Orthorhombic ZrCrMn from first principles

The starting structure is Materials Project mp-1215296.

VASP relaxed the atoms and the lattice in PBE, with PBE PAW potentials (Cr_pv, Mn_pv, Zr_sv), a 520 eV cutoff, Gaussian smearing of 0.1 eV and 6×6×2 k-points along the computed cell's own vectors. The spins are collinear and spin–orbit coupling is left out, so no moment has an orbital part. An atom's moment is the part within a sphere round it, so the atoms' moments needn't add up to the cell's. In a test, such moments on V to Ni lay typically 0.2 to 0.4 μB from measured ordered moments. In a test, a search of spin orders like the one below ended with antiparallel spins for three in four known antiferromagnets, and with parallel ones for seven in eight ferromagnets.

Computing times, on virtual CPUs of a shared Intel Xeon server
Method | k-points | Work | Runs | Total CPU time
PBE (VASP) | 6×6×2 | 1 cell of 24 atoms, relaxed | 9 | 25 h
A total includes any relaxation, mostly from another method's geometry, and further runs for band edges, spin states, other properties or references, whose cells and meshes can differ.

The PBE formation energy is against the pure elements, each relaxed by the same method, and has no fitted corrections. In a test on known compounds, such values lay typically 0.05 eV per atom from measured enthalpies, and over 0.18 in one case of ten. It doesn't show whether the crystal is stable against other compounds.

Net spin moment of the 24-atom cell: PBE gives 0.00 μB
Formation energy: PBE gives −0.109 eV/atom
Volume: PBE gives 14.79 Å³ per atom

In PBE the state given has antiparallel spins that cancel, and no gap or one of under 0.1 eV. Its spins started with sizes of 3 μB on some of the Cr and 4 μB on some of the Mn. The cell was doubled to hold this order. The crystal was first relaxed from a start with parallel spins, and two other patterns of signs were then tried at that geometry. The lower lay 2 meV per atom of Cr or Mn below the first state, so it was relaxed in its turn and is the one given. The first had antiparallel spins that don't cancel, with a net moment of 3.81 μB for this cell. So small a difference leaves the true order open. The relaxation kept the symmetry of the atoms and their starting spins. Any distortions of under 0.02 Å were then averaged out.

The crystal is orthorhombic (Amm2). Its 24-atom cell in extended XYZ format, in Å:
24
Lattice="0 5.0496 0 0 -2.5248 4.3805 16.0493 0 0" pbc="T T T"
Cr 5.947 0 0.005
Cr 2.077 0 0.005
Cr 0 -1.262 3.647
Cr 0 1.262 3.647
Cr 13.972 0 0.005
Cr 10.102 0 0.005
Cr 8.025 -1.262 3.647
Cr 8.025 1.262 3.647
Mn 0 0 1.468
Mn 4.012 3.765 0.738
Mn 4.012 1.284 0.738
Mn 4.012 2.525 2.885
Mn 8.025 0 1.468
Mn 12.037 3.765 0.738
Mn 12.037 1.284 0.738
Mn 12.037 2.525 2.885
Zr 6.496 2.525 1.459
Zr 5.513 0 2.917
Zr 2.512 0 2.917
Zr 1.528 2.525 1.459
Zr 14.521 2.525 1.459
Zr 13.538 0 2.917
Zr 10.536 0 2.917
Zr 9.553 2.525 1.459

Spin moments in μB, in the same order of atoms:
PBE: −0.60 −0.60 0.00 0.00 0.60 0.60 0.00 0.00 0.00 1.10 1.10 1.12 0.00 −1.10 −1.10 −1.12 −0.05 −0.10 −0.10 −0.05 0.05 0.10 0.10 0.05